Relaxed structures: RbO3Cl

In RbO3Cl, every O atom was replaced by S or Se. Each began in the structure of RbO3Cl, and the atoms and the lattice relaxed within its symmetry.

RbS3Cl (R3m), unstable to distortion according to a learned potential, relaxed in PBEsol (VASP):
{"group": "R3m", "cell": {"a": 7.162, "c": 9.802}, "sites": [["Cl", "3a", 0, 0, 0.5791], ["Rb", "3a", 0, 0, 0.8957], ["S", "9b", 0.0983, 0.1965, 0.2164]]}

RbSe3Cl (R3m), unstable to distortion according to a learned potential, relaxed in PBEsol (VASP):
{"group": "R3m", "cell": {"a": 7.442, "c": 9.936}, "sites": [["Cl", "3a", 0, 0, 0.5782], ["Rb", "3a", 0, 0, 0.8931], ["Se", "9b", 0.1085, 0.217, 0.2176]]}
